Relaxed structures: Zr3Ti5Si8

Hydrostatic pressure was applied to Zr3Ti5Si8. The atoms and the lattice relaxed at each pressure.

Zr3Ti5Si8 (Pmm2), unstable to distortion according to a learned potential, relaxed in r2SCAN (VASP):
{"group": "Pmm2", "cell": {"a": 3.694, "b": 7.575, "c": 9.166}, "sites": [["Si", "2g", 0, 0.2481, 0.278], ["Si", "2g", 0, 0.2522, 0.7317], ["Si", "2h", 0.5, 0.254, 0.5151], ["Si", "2h", 0.5, 0.2601, 0.0675], ["Ti", "1a", 0, 0, 0.4991], ["Ti", "1b", 0, 0.5, 0.0658], ["Ti", "1b", 0, 0.5, 0.5263], ["Ti", "1c", 0.5, 0, 0.2709], ["Ti", "1d", 0.5, 0.5, 0.2994], ["Zr", "1a", 0, 0, 0.0118], ["Zr", "1c", 0.5, 0, 0.7447], ["Zr", "1d", 0.5, 0.5, 0.8033]]}

Zr3Ti5Si8 (Pmm2), at 2 GPa, relaxed in PBE (Quantum ESPRESSO):
{"group": "Pmm2", "cell": {"a": 3.704, "b": 7.547, "c": 9.087}, "sites": [["Si", "2g", 0, 0.2491, 0.279], ["Si", "2g", 0, 0.2522, 0.7379], ["Si", "2h", 0.5, 0.253, 0.5138], ["Si", "2h", 0.5, 0.2596, 0.063], ["Ti", "1a", 0, 0, 0.4986], ["Ti", "1b", 0, 0.5, 0.0639], ["Ti", "1b", 0, 0.5, 0.5288], ["Ti", "1c", 0.5, 0, 0.2688], ["Ti", "1d", 0.5, 0.5, 0.2992], ["Zr", "1a", 0, 0, 0.0096], ["Zr", "1c", 0.5, 0, 0.7453], ["Zr", "1d", 0.5, 0.5, 0.8043]]}

Zr3Ti5Si8 (Pmm2), at 2 GPa, relaxed in r2SCAN (VASP):
{"group": "Pmm2", "cell": {"a": 3.682, "b": 7.554, "c": 9.074}, "sites": [["Si", "2g", 0, 0.2484, 0.2782], ["Si", "2g", 0, 0.2521, 0.7327], ["Si", "2h", 0.5, 0.2538, 0.5152], ["Si", "2h", 0.5, 0.26, 0.0666], ["Ti", "1a", 0, 0, 0.4994], ["Ti", "1b", 0, 0.5, 0.0647], ["Ti", "1b", 0, 0.5, 0.5261], ["Ti", "1c", 0.5, 0, 0.2711], ["Ti", "1d", 0.5, 0.5, 0.299], ["Zr", "1a", 0, 0, 0.0117], ["Zr", "1c", 0.5, 0, 0.7456], ["Zr", "1d", 0.5, 0.5, 0.8031]]}

Zr3Ti5Si8 (Pmm2), at 4 GPa, relaxed in PBE (Quantum ESPRESSO):
{"group": "Pmm2", "cell": {"a": 3.693, "b": 7.532, "c": 8.987}, "sites": [["Si", "2g", 0, 0.2494, 0.279], ["Si", "2g", 0, 0.2521, 0.739], ["Si", "2h", 0.5, 0.253, 0.5142], ["Si", "2h", 0.5, 0.2595, 0.0618], ["Ti", "1a", 0, 0, 0.499], ["Ti", "1b", 0, 0.5, 0.0626], ["Ti", "1b", 0, 0.5, 0.5284], ["Ti", "1c", 0.5, 0, 0.2693], ["Ti", "1d", 0.5, 0.5, 0.2985], ["Zr", "1a", 0, 0, 0.0103], ["Zr", "1c", 0.5, 0, 0.7465], ["Zr", "1d", 0.5, 0.5, 0.8033]]}

Zr3Ti5Si8 (Pmm2), at 4 GPa, relaxed in r2SCAN (VASP):
{"group": "Pmm2", "cell": {"a": 3.671, "b": 7.535, "c": 8.987}, "sites": [["Si", "2g", 0, 0.2487, 0.2785], ["Si", "2g", 0, 0.252, 0.7335], ["Si", "2h", 0.5, 0.2537, 0.5153], ["Si", "2h", 0.5, 0.2599, 0.0657], ["Ti", "1a", 0, 0, 0.4996], ["Ti", "1b", 0, 0.5, 0.0638], ["Ti", "1b", 0, 0.5, 0.526], ["Ti", "1c", 0.5, 0, 0.2713], ["Ti", "1d", 0.5, 0.5, 0.2985], ["Zr", "1a", 0, 0, 0.0118], ["Zr", "1c", 0.5, 0, 0.7464], ["Zr", "1d", 0.5, 0.5, 0.8028]]}

Zr3Ti5Si8 (Pmm2), at 6 GPa, relaxed in PBE (Quantum ESPRESSO):
{"group": "Pmm2", "cell": {"a": 3.685, "b": 7.524, "c": 8.877}, "sites": [["Si", "2g", 0, 0.2498, 0.279], ["Si", "2g", 0, 0.2519, 0.7408], ["Si", "2h", 0.5, 0.2528, 0.5146], ["Si", "2h", 0.5, 0.2595, 0.0598], ["Ti", "1a", 0, 0, 0.4997], ["Ti", "1b", 0, 0.5, 0.0609], ["Ti", "1b", 0, 0.5, 0.5278], ["Ti", "1c", 0.5, 0, 0.27], ["Ti", "1d", 0.5, 0.5, 0.2976], ["Zr", "1a", 0, 0, 0.0117], ["Zr", "1c", 0.5, 0, 0.7482], ["Zr", "1d", 0.5, 0.5, 0.8016]]}

Zr3Ti5Si8 (Pmm2), at 6 GPa, relaxed in r2SCAN (VASP):
{"group": "Pmm2", "cell": {"a": 3.661, "b": 7.517, "c": 8.904}, "sites": [["Si", "2g", 0, 0.2489, 0.2786], ["Si", "2g", 0, 0.252, 0.7345], ["Si", "2h", 0.5, 0.2535, 0.5154], ["Si", "2h", 0.5, 0.2598, 0.0646], ["Ti", "1a", 0, 0, 0.4999], ["Ti", "1b", 0, 0.5, 0.0628], ["Ti", "1b", 0, 0.5, 0.5258], ["Ti", "1c", 0.5, 0, 0.2715], ["Ti", "1d", 0.5, 0.5, 0.298], ["Zr", "1a", 0, 0, 0.012], ["Zr", "1c", 0.5, 0, 0.7474], ["Zr", "1d", 0.5, 0.5, 0.8023]]}
